Relaxed structures from a DFT study of Co on B's site in BN (P63/mmc)

They can include metastable forms and reference structures, such as a clean host or a free molecule. Learned potentials proposed many of the starting structures, and made any amorphous part.

A periodic cell (B47CoN48), relaxed in r2SCAN+rVV10:
96
Lattice="3.7508 -6.4965 6.5286 -7.5016 0 6.5286 -5.001 -8.662 0" pbc="T T T"
N -3.656 -7.995 1.509
B -3.735 -9.405 1.628
B -2.474 -7.221 1.629
N -2.495 -5.772 1.626
B -3.745 -5.035 1.633
N 0 -1.451 1.624
B -1.262 -0.736 1.636
B -1.249 -5.054 1.657
N -3.748 -3.594 1.737
N -1.247 -3.611 1.68
B -2.498 -2.889 1.727
B 0.001 -2.888 1.654
N -2.513 -1.453 1.737
N -2.503 -11.548 4.835
N 1.248 -5.051 4.842
B -3.758 -12.267 4.85
N -5.003 -11.548 4.884
B -7.501 -10.106 4.908
B -5.002 -10.103 4.89
B -2.503 -10.101 4.873
N -8.753 -9.383 4.901
N -6.252 -9.384 4.9
N -3.751 -9.384 4.887
N -1.25 -9.385 4.894
B -8.747 -7.941 4.877
B -6.248 -7.94 4.889
B -3.752 -7.939 4.891
B -1.251 -7.94 4.903
N -7.501 -7.219 4.886
N -5 -7.219 4.901
N -2.499 -7.22 4.905
N 0.001 -7.218 4.899
B -7.498 -5.776 4.885
B -4.999 -5.778 4.895
B -2.502 -5.777 4.907
B -0.005 -5.776 4.884
N -6.249 -5.054 4.896
N -3.749 -5.053 4.91
N -1.25 -5.053 4.905
B -6.249 -3.612 4.897
B -3.75 -3.611 4.914
B -1.252 -3.61 4.904
N -5 -2.887 4.91
N -2.5 -2.887 4.919
B -4.997 -1.447 4.891
Co -1.244 -13.72 7.152
N -2.593 -14.487 8.024
N -1.253 -12.165 8.015
B -3.775 -13.715 8.145
N -3.761 -12.265 8.133
B -2.512 -11.527 8.144
N -6.254 -12.273 8.18
B -7.499 -11.551 8.184
B -5.005 -11.546 8.167
N -9.984 -10.125 8.229
N -7.495 -10.11 8.194
N -5.001 -10.102 8.183
N -2.512 -10.085 8.237
B -8.743 -9.389 8.216
B -6.248 -9.385 8.187
B -3.757 -9.372 8.206
B -1.253 -9.38 8.246
N -8.727 -7.947 8.23
N -6.244 -7.942 8.189
N -3.753 -7.931 8.194
N -1.252 -7.939 8.238
B -7.489 -7.218 8.201
B -5.001 -7.216 8.178
B -2.498 -7.22 8.204
B -0.004 -7.217 8.244
N -7.498 -5.775 8.182
N -5.003 -5.774 8.172
N -2.51 -5.779 8.193
N -0.024 -5.775 8.232
B -6.252 -5.053 8.173
B -3.753 -5.055 8.173
B -1.263 -5.053 8.201
N -6.25 -3.613 8.179
N -3.746 -3.615 8.187
B -4.996 -2.898 8.197
B -7.485 -14.446 11.341
B -8.753 -12.251 11.336
B -5.019 -5.784 11.341
N -8.753 -13.714 11.371
N -6.25 -13.714 11.371
B -6.246 -12.268 11.378
N -7.5 -11.548 11.367
N -4.999 -11.55 11.406
B -7.501 -10.102 11.408
B -5 -10.107 11.416
N -6.25 -9.385 11.422
N -3.75 -9.385 11.417
B -6.255 -7.943 11.413
B -3.751 -7.947 11.388
N -5.001 -7.22 11.375
N -2.501 -7.22 11.379

A periodic cell (B47CoN48, atomic moments summing to 1.8 μB), relaxed in r2SCAN+rVV10:
96
Lattice="3.7508 -6.4965 6.5286 -7.5016 0 6.5286 -5.001 -8.662 0" pbc="T T T"
N -3.751 -3.603 1.543
B -2.501 -2.89 1.539
N -2.525 -1.458 1.524
B -1.239 -5.044 1.607
N -1.244 -3.602 1.582
B 0.001 -2.869 1.612
B -3.721 -9.387 1.682
B -2.439 -7.223 1.678
N -2.48 -5.77 1.665
B -3.731 -5.043 1.667
N 0 -1.426 1.675
B -1.282 -0.729 1.665
N -6.404 -7.994 1.843
N -5.004 -5.656 1.846
N -3.601 -7.986 1.857
Co -5.005 -7.216 2.712
N -5.001 -7.218 4.836
B -3.749 -12.274 4.901
N -2.5 -11.551 4.901
N -5 -11.55 4.906
B -7.507 -10.108 4.895
B -5.001 -10.112 4.916
B -2.495 -10.111 4.901
N -8.752 -9.383 4.884
N -6.252 -9.386 4.918
N -3.75 -9.386 4.921
N -1.25 -9.384 4.881
B -6.275 -7.952 4.919
B -3.727 -7.952 4.916
B -8.759 -7.941 4.904
B -1.244 -7.942 4.89
N -7.505 -7.216 4.929
N -2.496 -7.216 4.921
N 0.002 -7.218 4.874
B -7.509 -5.771 4.92
B -2.495 -5.772 4.911
B 0.003 -5.774 4.888
B -5.002 -5.748 4.92
N -6.254 -5.05 4.923
N -3.748 -5.05 4.919
N -1.249 -5.052 4.895
N 1.252 -5.053 4.89
B -6.254 -3.603 4.899
B -3.75 -3.603 4.897
B -1.249 -3.61 4.896
N -5.001 -2.888 4.884
N -2.499 -2.888 4.892
B -5.003 -1.442 4.881
N -6.263 -12.273 8.114
B -7.504 -11.55 8.11
B -5.013 -11.551 8.141
N -9.979 -10.119 8.091
N -7.492 -10.11 8.102
N -5.008 -10.108 8.12
N -2.515 -10.095 8.098
B -8.735 -9.385 8.094
B -6.248 -9.382 8.11
B -3.763 -9.382 8.104
B -1.257 -9.389 8.078
N -8.701 -7.943 8.083
N -6.235 -7.939 8.101
N -3.754 -7.939 8.096
N -1.267 -7.948 8.06
B -7.475 -7.211 8.1
B -4.996 -7.214 8.116
B -2.508 -7.22 8.087
B -0.021 -7.225 8.058
N -7.49 -5.767 8.121
N -5.007 -5.772 8.116
N -2.523 -5.778 8.095
N -0.056 -5.783 8.062
B -3.761 -5.052 8.113
B -1.282 -5.054 8.087
B -6.25 -5.041 8.125
N -6.252 -3.599 8.128
N -3.75 -3.612 8.107
B -4.996 -2.891 8.106
B -3.815 -13.73 8.198
N -3.775 -12.276 8.203
B -2.529 -11.54 8.207
B -7.504 -14.436 11.423
N -8.751 -13.715 11.417
N -6.253 -13.715 11.426
B -8.751 -12.274 11.425
B -6.254 -12.272 11.425
N -7.502 -11.549 11.416
N -5.003 -11.548 11.431
B -7.501 -10.107 11.406
B -5.003 -10.104 11.414
N -6.251 -9.384 11.398
N -3.752 -9.382 11.414
B -6.25 -7.94 11.402
B -3.751 -7.937 11.41
N -5 -7.219 11.404
N -2.499 -7.218 11.409
B -4.998 -5.775 11.421

A periodic cell (B47CoN48, atomic moments summing to 3.6 μB), relaxed in r2SCAN+rVV10:
96
Lattice="3.7508 -6.4965 6.5286 -7.5016 0 6.5286 -5.001 -8.662 0" pbc="T T T"
N -3.751 -3.584 1.521
B -2.501 -2.888 1.524
N -2.52 -1.46 1.515
N -2.501 -5.772 1.639
B -1.254 -5.053 1.593
N -1.25 -3.61 1.568
B 0.002 -2.892 1.602
B -1.274 -0.748 1.647
B -3.723 -9.416 1.665
B -2.474 -7.229 1.652
B -3.743 -5.015 1.654
N 0 -1.454 1.658
N -6.372 -8.015 1.81
N -3.633 -8.018 1.81
N -5.006 -5.618 1.864
Co -5.005 -7.216 2.74
B -3.748 -12.274 4.9
N -5 -11.552 4.908
N -2.499 -11.55 4.9
B -7.505 -10.108 4.905
B -5.001 -10.114 4.925
B -2.496 -10.111 4.905
N -8.751 -9.384 4.889
N -6.251 -9.387 4.934
N -3.751 -9.387 4.932
N -1.25 -9.384 4.881
B -6.276 -7.953 4.939
B -3.727 -7.954 4.932
B -8.759 -7.941 4.908
B -1.244 -7.942 4.89
N -7.505 -7.216 4.937
N -5.001 -7.217 4.852
N -2.497 -7.216 4.925
N 0.001 -7.218 4.873
B -7.509 -5.77 4.933
B -2.494 -5.771 4.923
B 0.003 -5.775 4.886
B -5.002 -5.745 4.949
N -3.748 -5.05 4.946
N -1.248 -5.052 4.899
N 1.251 -5.053 4.887
B -6.254 -3.602 4.911
B -3.75 -3.604 4.911
B -1.249 -3.61 4.9
N -5.001 -2.887 4.893
N -2.5 -2.887 4.9
B -5.003 -1.442 4.884
N -6.255 -5.049 4.951
N -6.253 -12.27 8.116
B -7.499 -11.553 8.115
B -5.002 -11.547 8.132
N -9.978 -10.137 8.096
N -7.494 -10.112 8.108
N -5.006 -10.101 8.117
N -2.52 -10.07 8.082
B -8.741 -9.392 8.1
B -6.251 -9.383 8.114
B -3.766 -9.366 8.098
B -1.258 -9.369 8.066
N -8.724 -7.947 8.09
N -6.245 -7.939 8.107
N -3.76 -7.927 8.096
N -1.263 -7.93 8.058
B -7.491 -7.218 8.106
B -5.005 -7.211 8.121
B -2.509 -7.211 8.09
B -0.01 -7.219 8.057
N -7.504 -5.776 8.12
N -5.008 -5.772 8.121
N -2.511 -5.772 8.102
N -0.03 -5.775 8.07
B -6.258 -5.053 8.126
B -3.756 -5.056 8.12
B -1.264 -5.05 8.095
N -6.249 -3.615 8.125
N -3.744 -3.62 8.114
B -4.992 -2.905 8.111
B -3.78 -13.721 8.175
N -3.758 -12.264 8.177
B -2.518 -11.506 8.196
B -7.504 -14.436 11.42
N -8.751 -13.716 11.413
N -6.252 -13.714 11.425
B -8.751 -12.275 11.423
B -6.255 -12.271 11.424
N -7.502 -11.549 11.412
N -5.003 -11.548 11.432
B -7.501 -10.107 11.404
B -5.003 -10.104 11.414
N -6.251 -9.383 11.395
N -3.752 -9.382 11.418
B -6.249 -7.94 11.398
B -3.751 -7.938 11.408
N -5 -7.218 11.4
N -2.5 -7.218 11.408
B -4.999 -5.774 11.416

A periodic cell (B47CoN48, charge +2), relaxed in r2SCAN+rVV10:
96
Lattice="3.7508 -6.4965 6.5286 -7.5016 0 6.5286 -5.001 -8.662 0" pbc="T T T"
B -1.239 -5.049 1.61
N -3.753 -3.597 1.571
N -1.251 -3.61 1.59
B -2.497 -2.89 1.566
B 0.004 -2.902 1.609
N -2.513 -1.449 1.567
B -1.26 -0.762 1.644
B -3.739 -9.429 1.674
B -2.458 -7.206 1.671
N -2.496 -5.772 1.656
B -3.721 -5.026 1.651
N -0.001 -1.45 1.654
N -6.34 -7.986 1.774
N -3.662 -7.992 1.82
N -5.005 -5.675 1.788
Co -5.012 -7.218 2.591
N -5 -7.218 4.582
B -6.29 -7.962 4.824
B -3.71 -7.964 4.82
B -5.001 -5.728 4.82
B -3.748 -12.274 4.915
N -2.499 -11.55 4.928
N -5.001 -11.55 4.903
B -7.511 -10.11 4.897
B -5 -10.116 4.886
B -2.49 -10.113 4.903
N -8.752 -9.383 4.9
N -6.25 -9.384 4.871
N -3.75 -9.386 4.874
N -1.248 -9.385 4.893
B -8.764 -7.943 4.903
B -1.238 -7.945 4.887
N -7.502 -7.217 4.87
N -2.498 -7.217 4.865
N 0.002 -7.219 4.892
B -7.511 -5.769 4.88
B -2.491 -5.77 4.878
B 0.003 -5.777 4.899
N -6.252 -5.051 4.865
N -3.749 -5.052 4.867
N -1.25 -5.052 4.892
N 1.249 -5.052 4.92
B -6.254 -3.597 4.891
B -3.752 -3.599 4.895
B -1.252 -3.608 4.899
N -5.001 -2.886 4.893
N -2.502 -2.886 4.901
B -5.006 -1.441 4.903
N -6.256 -12.27 8.135
B -7.507 -11.552 8.137
B -5.019 -11.54 8.143
N -9.991 -10.118 8.133
N -7.5 -10.107 8.132
N -5.005 -10.102 8.124
N -2.509 -10.087 8.11
B -8.743 -9.391 8.135
B -6.254 -9.38 8.128
B -3.763 -9.37 8.114
B -1.255 -9.373 8.104
N -8.737 -7.946 8.128
N -6.25 -7.939 8.114
N -3.756 -7.933 8.108
N -1.257 -7.936 8.1
B -7.489 -7.216 8.127
B -5.004 -7.213 8.131
B -2.509 -7.212 8.115
B -0.012 -7.22 8.103
N -7.501 -5.774 8.134
N -5.003 -5.773 8.133
N -2.507 -5.774 8.124
N -0.019 -5.778 8.112
B -6.248 -5.054 8.14
B -3.754 -5.053 8.137
B -1.268 -5.049 8.123
N -6.252 -3.612 8.139
N -3.751 -3.612 8.134
B -4.997 -2.901 8.135
B -3.798 -13.699 8.179
N -3.761 -12.264 8.184
B -2.535 -11.516 8.184
B -6.254 -12.272 11.44
N -7.5 -11.55 11.448
N -5 -11.549 11.425
B -7.497 -10.108 11.425
B -5.002 -10.102 11.421
N -6.25 -9.384 11.419
N -3.751 -9.382 11.427
B -6.248 -7.941 11.422
B -3.753 -7.938 11.434
N -5.001 -7.217 11.44
N -2.501 -7.218 11.447
B -7.504 -14.437 11.462
N -8.752 -13.716 11.484
N -6.252 -13.715 11.455
B -8.75 -12.273 11.464
B -5.002 -5.775 11.457

A periodic cell (B47CoN48, charge +2, atomic moments summing to 1.6 μB), relaxed in r2SCAN+rVV10:
96
Lattice="3.7508 -6.4965 6.5286 -7.5016 0 6.5286 -5.001 -8.662 0" pbc="T T T"
N -2.511 -1.45 1.547
B -1.238 -5.049 1.61
N -3.752 -3.598 1.564
N -1.25 -3.61 1.588
B -2.496 -2.89 1.559
B 0.004 -2.899 1.607
N -0.001 -1.453 1.643
B -1.257 -0.757 1.626
B -3.742 -9.424 1.669
B -2.463 -7.207 1.672
N -2.493 -5.771 1.653
B -3.722 -5.03 1.651
N -6.345 -7.989 1.75
N -3.66 -7.994 1.83
N -5.005 -5.67 1.806
Co -5.026 -7.224 2.613
N -4.999 -7.218 4.706
B -3.748 -12.274 4.902
N -2.499 -11.55 4.91
N -5 -11.55 4.904
B -7.507 -10.109 4.908
B -5 -10.114 4.909
B -2.494 -10.112 4.904
N -8.752 -9.384 4.903
N -6.251 -9.384 4.904
N -3.75 -9.386 4.903
N -1.249 -9.384 4.89
B -6.279 -7.956 4.886
B -3.722 -7.958 4.88
B -8.76 -7.943 4.907
B -1.242 -7.942 4.89
N -7.502 -7.217 4.902
N -2.499 -7.217 4.893
N 0.001 -7.218 4.882
B -7.508 -5.77 4.903
B -2.493 -5.77 4.9
B 0.003 -5.775 4.889
B -5.001 -5.741 4.881
N -6.252 -5.051 4.896
N -3.75 -5.052 4.898
N -1.249 -5.051 4.894
N 1.251 -5.053 4.898
B -6.253 -3.6 4.899
B -3.751 -3.602 4.904
B -1.25 -3.608 4.901
N -5.001 -2.886 4.897
N -2.501 -2.887 4.905
B -5.004 -1.442 4.898
N -6.258 -12.269 8.128
B -7.505 -11.548 8.131
B -5.017 -11.541 8.138
N -9.992 -10.117 8.128
N -7.5 -10.106 8.13
N -5.005 -10.103 8.127
N -2.509 -10.089 8.103
B -8.743 -9.388 8.132
B -6.253 -9.381 8.128
B -3.765 -9.371 8.112
B -1.253 -9.375 8.096
N -8.737 -7.944 8.128
N -6.25 -7.94 8.117
N -3.757 -7.933 8.104
N -1.256 -7.938 8.089
B -7.491 -7.214 8.127
B -5.004 -7.214 8.127
B -2.507 -7.214 8.106
B -0.009 -7.219 8.085
N -7.5 -5.774 8.134
N -5.004 -5.773 8.125
N -2.508 -5.775 8.114
N -0.02 -5.777 8.091
B -6.25 -5.054 8.136
B -3.755 -5.053 8.129
B -1.266 -5.047 8.11
N -6.251 -3.612 8.138
N -3.75 -3.612 8.131
B -4.997 -2.9 8.132
B -3.793 -13.7 8.158
N -3.763 -12.264 8.171
B -2.535 -11.521 8.179
B -7.504 -14.436 11.432
N -8.751 -13.716 11.432
N -6.251 -13.714 11.438
B -8.752 -12.275 11.432
B -6.253 -12.271 11.428
N -7.501 -11.55 11.428
N -5.001 -11.549 11.425
B -7.499 -10.107 11.415
B -5.002 -10.104 11.417
N -6.251 -9.383 11.409
N -3.752 -9.383 11.423
B -6.249 -7.939 11.41
B -3.751 -7.939 11.42
N -4.999 -7.218 11.419
N -2.501 -7.217 11.428
B -5 -5.775 11.426

A periodic cell (B47CoN48, charge +2, atomic moments summing to 3.4 μB), relaxed in r2SCAN+rVV10:
96
Lattice="3.7508 -6.4965 6.5286 -7.5016 0 6.5286 -5.001 -8.662 0" pbc="T T T"
N -2.504 -1.446 1.54
B -3.723 -9.458 1.642
B -1.252 -5.062 1.602
N -3.751 -3.586 1.571
N -1.255 -3.62 1.575
B -2.493 -2.889 1.557
B 0.003 -2.916 1.581
N 0.007 -1.469 1.602
B -1.244 -0.774 1.59
N -6.337 -7.997 1.737
B -2.468 -7.225 1.677
N -2.517 -5.784 1.653
B -3.737 -5.013 1.659
N -3.663 -8.04 1.836
N -5.031 -5.635 1.828
Co -5.051 -7.25 2.644
N -4.996 -7.215 4.733
B -3.749 -12.273 4.903
N -2.5 -11.55 4.912
N -5 -11.549 4.909
B -7.507 -10.109 4.914
B -4.999 -10.112 4.919
B -2.495 -10.112 4.915
N -8.752 -9.383 4.903
N -6.25 -9.384 4.912
N -3.749 -9.386 4.919
N -1.249 -9.385 4.903
B -6.277 -7.954 4.899
B -3.722 -7.957 4.898
B -8.76 -7.941 4.908
B -1.241 -7.943 4.903
N -7.502 -7.216 4.905
N -2.497 -7.218 4.907
N 0.002 -7.218 4.893
B -7.508 -5.768 4.907
B -2.494 -5.771 4.911
B 0.003 -5.774 4.894
B -5.001 -5.741 4.894
N -1.249 -5.052 4.902
N 1.251 -5.053 4.899
N -6.252 -5.05 4.907
N -3.748 -5.05 4.908
B -6.254 -3.6 4.903
B -3.75 -3.601 4.912
B -1.25 -3.609 4.907
N -5.001 -2.886 4.897
N -2.5 -2.886 4.911
B -5.004 -1.442 4.895
B -3.789 -13.68 8.135
N -6.252 -12.264 8.126
N -3.757 -12.248 8.14
B -7.504 -11.552 8.131
B -5.017 -11.53 8.121
N -9.98 -10.141 8.117
N -7.496 -10.109 8.127
N -5.005 -10.093 8.116
N -2.515 -10.06 8.094
B -8.738 -9.4 8.13
B -6.253 -9.377 8.125
B -3.77 -9.353 8.106
B -1.254 -9.356 8.095
N -8.741 -7.952 8.135
N -6.251 -7.937 8.118
N -3.757 -7.922 8.106
N -1.252 -7.923 8.088
B -7.493 -7.219 8.131
B -5.006 -7.209 8.13
B -2.507 -7.203 8.11
B -0.004 -7.211 8.083
N -7.509 -5.78 8.131
N -5.006 -5.773 8.131
N -2.501 -5.769 8.123
N -0.007 -5.767 8.094
B -6.254 -5.062 8.132
B -3.752 -5.056 8.136
B -1.261 -5.039 8.116
N -6.251 -3.623 8.123
N -3.745 -3.62 8.133
B -4.992 -2.919 8.124
B -2.54 -11.48 8.163
B -7.504 -14.437 11.422
N -8.752 -13.715 11.425
N -6.252 -13.715 11.435
B -8.751 -12.274 11.427
B -6.253 -12.271 11.425
N -7.501 -11.55 11.429
N -5.001 -11.549 11.426
B -7.498 -10.107 11.419
B -5.001 -10.104 11.416
N -6.25 -9.384 11.412
N -3.751 -9.382 11.422
B -6.248 -7.941 11.411
B -3.751 -7.939 11.413
N -5 -7.218 11.417
N -2.5 -7.218 11.422
B -4.999 -5.775 11.417

A periodic cell (B47CoN48, charge -2, atomic moments summing to 1.8 μB), relaxed in r2SCAN+rVV10:
96
Lattice="3.7508 -6.4965 6.5286 -7.5016 0 6.5286 -5.001 -8.662 0" pbc="T T T"
N -3.752 -3.593 1.474
B -2.51 -2.883 1.482
N -2.517 -1.452 1.467
B -1.267 -5.056 1.606
N -1.254 -3.608 1.558
B -0.007 -2.872 1.598
B -3.732 -9.368 1.679
B -2.505 -7.242 1.69
N -2.501 -5.77 1.7
B -3.782 -5.036 1.725
N -0.003 -1.447 1.682
B -1.279 -0.705 1.705
N -3.662 -7.993 1.855
N -6.365 -8.01 1.987
N -5 -5.635 2.021
Co -4.961 -7.249 3.075
B -3.749 -12.273 4.911
N -4.999 -11.555 4.916
N -2.499 -11.553 4.897
B -7.497 -10.106 4.873
B -5.002 -10.111 4.917
B -2.505 -10.108 4.889
N -8.752 -9.383 4.854
N -6.252 -9.396 4.917
N -3.75 -9.398 4.916
N -1.251 -9.383 4.852
B -8.753 -7.935 4.886
B -6.255 -7.939 4.867
B -3.747 -7.943 4.864
B -1.251 -7.936 4.863
N -7.515 -7.212 4.92
N -2.488 -7.212 4.9
N 0.004 -7.216 4.857
B -7.509 -5.772 4.918
B -5.004 -5.771 4.875
B -2.496 -5.771 4.901
B 0.004 -5.773 4.889
N -1.243 -5.051 4.897
N 1.254 -5.053 4.897
N -6.264 -5.045 4.927
N -3.74 -5.046 4.918
B -6.255 -3.612 4.883
B -3.749 -3.613 4.874
B -1.248 -3.609 4.895
N -5.002 -2.887 4.857
N -2.498 -2.889 4.872
B -4.998 -1.445 4.858
N -5.002 -7.216 5.072
B -1.256 -9.382 8.018
N -1.263 -7.935 8.004
B -2.505 -7.216 8.047
B -0.006 -7.216 8.014
N -6.253 -12.272 8.117
B -7.496 -11.552 8.093
N -9.986 -10.127 8.052
N -7.493 -10.111 8.086
N -5.002 -10.106 8.121
N -2.516 -10.084 8.058
B -8.747 -9.386 8.065
B -6.246 -9.386 8.097
B -3.753 -9.378 8.076
N -8.726 -7.944 8.065
N -6.243 -7.94 8.099
N -3.756 -7.932 8.076
B -7.496 -7.22 8.086
B -5.001 -7.215 8.092
N -7.501 -5.774 8.116
N -5.007 -5.773 8.106
N -2.513 -5.774 8.07
N -0.027 -5.773 8.053
B -3.757 -5.055 8.088
B -1.257 -5.056 8.073
B -6.259 -5.047 8.106
N -6.252 -3.608 8.107
N -3.747 -3.616 8.084
B -4.997 -2.89 8.076
B -4.986 -11.558 8.169
B -3.752 -13.744 8.289
N -3.756 -12.27 8.293
B -2.477 -11.532 8.3
B -7.504 -14.436 11.424
N -8.753 -13.715 11.416
N -6.257 -13.713 11.415
B -8.752 -12.273 11.429
B -6.256 -12.27 11.426
N -7.504 -11.547 11.409
N -5.009 -11.544 11.435
B -7.506 -10.104 11.396
B -5.004 -10.103 11.411
N -6.253 -9.381 11.384
N -3.754 -9.38 11.402
B -6.251 -7.938 11.394
B -3.75 -7.938 11.404
N -5 -7.218 11.401
N -2.5 -7.218 11.396
B -4.999 -5.775 11.428

A periodic cell (B47CoN48, charge -4), relaxed in r2SCAN+rVV10:
96
Lattice="3.7508 -6.4965 6.5286 -7.5016 0 6.5286 -5.001 -8.662 0" pbc="T T T"
N -3.736 -3.602 1.487
B -2.494 -2.892 1.507
N -2.502 -1.461 1.491
B -1.257 -5.067 1.612
N -1.238 -3.618 1.568
B 0.007 -2.875 1.612
B -3.727 -9.359 1.728
B -2.507 -7.251 1.726
N -2.484 -5.776 1.704
B -3.775 -5.058 1.721
N 0.009 -1.457 1.698
B -1.258 -0.698 1.714
N -6.337 -7.999 1.941
N -3.663 -7.989 1.877
N -4.992 -5.668 1.965
Co -4.993 -7.228 3.245
B -6.205 -7.918 4.735
B -3.792 -7.919 4.727
B -4.998 -5.825 4.732
B -3.749 -12.272 4.921
N -4.997 -11.56 4.921
N -2.499 -11.557 4.91
B -7.484 -10.102 4.885
B -5 -10.105 4.903
B -2.518 -10.102 4.902
N -8.754 -9.382 4.873
N -6.252 -9.403 4.903
N -3.748 -9.405 4.908
N -1.25 -9.383 4.871
B -8.739 -7.928 4.894
B -1.263 -7.928 4.874
N -7.518 -7.21 4.891
N -2.481 -7.21 4.89
N 0.008 -7.215 4.871
B -7.502 -5.776 4.887
B -2.5 -5.777 4.881
B 0.002 -5.774 4.897
N -1.239 -5.05 4.902
N 1.255 -5.055 4.907
N -6.267 -5.043 4.889
N -3.733 -5.043 4.892
B -6.254 -3.628 4.882
B -3.746 -3.626 4.877
B -1.249 -3.608 4.9
N -5.004 -2.885 4.87
N -2.497 -2.89 4.887
B -4.992 -1.447 4.879
N -4.998 -7.218 5.178
N -2.501 -10.091 8.043
B -3.738 -9.385 8.045
B -1.241 -9.393 8.019
N -3.744 -7.939 8.05
N -1.248 -7.944 8.002
B -4.989 -7.223 8.048
B -2.492 -7.227 8.021
B 0.01 -7.225 8.026
N -6.242 -12.28 8.1
B -7.484 -11.559 8.088
B -4.97 -11.566 8.14
N -9.974 -10.134 8.115
N -7.482 -10.118 8.095
N -4.988 -10.111 8.094
B -8.739 -9.392 8.105
B -6.232 -9.394 8.076
N -8.713 -7.953 8.106
N -6.231 -7.95 8.084
B -7.484 -7.228 8.088
N -7.485 -5.783 8.115
N -4.991 -5.781 8.083
N -2.499 -5.783 8.051
N -0.016 -5.783 8.053
B -6.244 -5.057 8.091
B -3.743 -5.063 8.06
B -1.243 -5.063 8.063
N -6.237 -3.619 8.12
N -3.733 -3.623 8.085
B -4.986 -2.896 8.102
N -3.748 -12.273 8.249
B -3.728 -13.749 8.262
B -2.457 -11.551 8.264
N -8.753 -13.715 11.434
N -6.261 -13.711 11.431
B -6.257 -12.27 11.438
N -7.507 -11.546 11.423
N -5.015 -11.541 11.433
B -7.513 -10.1 11.412
B -5.004 -10.102 11.418
N -6.256 -9.379 11.398
N -3.757 -9.378 11.414
B -6.253 -7.935 11.409
B -3.749 -7.94 11.426
N -5 -7.216 11.418
N -2.502 -7.217 11.422
B -4.999 -5.773 11.45
B -7.502 -14.436 11.454
B -8.757 -12.272 11.453

A periodic cell (B47CoN48, charge -3, atomic moments summing to 1.1 μB), relaxed in r2SCAN+rVV10:
96
Lattice="3.7508 -6.4965 6.5286 -7.5016 0 6.5286 -5.001 -8.662 0" pbc="T T T"
B -2.508 -2.88 1.499
N -2.517 -1.448 1.514
B -1.269 -5.057 1.597
N -1.254 -3.608 1.569
B -0.01 -2.865 1.632
B -3.734 -9.363 1.732
B -2.509 -7.244 1.679
N -2.501 -5.769 1.672
B -3.785 -5.039 1.669
N -0.006 -1.444 1.752
B -1.281 -0.699 1.798
N -3.66 -7.99 1.873
N -5.006 -5.65 1.91
N -6.381 -8.011 2.121
Co -4.907 -7.158 3.184
B -6.223 -7.926 4.804
B -3.787 -7.943 4.767
B -5.018 -5.803 4.785
B -3.748 -12.277 4.929
N -4.998 -11.564 4.936
N -2.5 -11.559 4.913
B -7.487 -10.102 4.871
B -4.998 -10.115 4.916
B -2.514 -10.108 4.9
N -8.75 -9.382 4.854
N -6.247 -9.399 4.9
N -3.75 -9.414 4.921
N -1.252 -9.384 4.853
B -8.741 -7.932 4.877
B -1.263 -7.931 4.855
N -7.513 -7.207 4.894
N -2.49 -7.213 4.864
N 0.004 -7.217 4.866
B -7.506 -5.768 4.911
B -2.502 -5.777 4.881
B 0.002 -5.776 4.899
N -1.242 -5.055 4.906
N 1.256 -5.058 4.913
N -6.274 -5.035 4.931
N -3.739 -5.045 4.888
B -6.256 -3.617 4.898
B -3.746 -3.622 4.872
B -1.249 -3.614 4.907
N -5 -2.884 4.866
N -2.495 -2.889 4.884
B -4.994 -1.446 4.866
N -5.002 -7.22 5.156
N -2.52 -10.081 8.043
N -0.002 -10.084 7.984
B -1.259 -9.38 8.007
N -1.264 -7.933 8
B -2.509 -7.218 8.031
B -0.007 -7.215 8.042
N -6.256 -12.272 8.12
B -7.5 -11.553 8.092
N -9.989 -10.13 8.092
N -7.495 -10.112 8.082
N -5.004 -10.107 8.107
B -8.752 -9.389 8.073
B -6.247 -9.387 8.081
B -3.755 -9.375 8.058
N -8.726 -7.949 8.052
N -6.248 -7.943 8.083
N -3.762 -7.931 8.061
B -7.499 -7.22 8.068
B -5.007 -7.214 8.064
N -7.502 -5.774 8.104
N -5.011 -5.772 8.091
N -2.515 -5.776 8.059
N -0.03 -5.774 8.081
B -3.76 -5.057 8.07
B -1.26 -5.055 8.079
B -6.261 -5.045 8.094
N -6.256 -3.606 8.121
N -3.748 -3.618 8.083
B -4.999 -2.892 8.095
B -4.987 -11.56 8.169
B -3.754 -13.746 8.349
N -3.761 -12.27 8.3
B -2.48 -11.535 8.262
B -7.498 -14.435 11.435
N -8.749 -13.715 11.425
N -6.254 -13.71 11.417
B -8.755 -12.273 11.444
B -6.257 -12.268 11.431
N -7.507 -11.546 11.414
N -5.014 -11.54 11.444
B -7.512 -10.101 11.402
B -5.005 -10.1 11.425
N -6.256 -9.379 11.396
N -3.757 -9.375 11.425
B -6.253 -7.936 11.406
B -3.749 -7.937 11.421
N -5 -7.216 11.417
N -2.499 -7.216 11.409
B -4.996 -5.774 11.443
